Relaxed structures: Hf3Zn

In Hf3Zn, every Hf atom was replaced by V, Nb or Ta. Each began in the structure of Hf3Zn, and the atoms and the lattice relaxed within its symmetry.

Ta3Zn (Pmm2), held on the lattice of Hf3Zn, relaxed in PBEsol (VASP):
{"group": "Pmm2", "cell": {"a": 3.031, "b": 4.965, "c": 5.225}, "sites": [["Ta", "1b", 0, 0.5, 0.1942], ["Ta", "1c", 0.5, 0, 0.304], ["Ta", "1d", 0.5, 0.5, 0.6839], ["Zn", "1a", 0, 0, 0.8179]]}
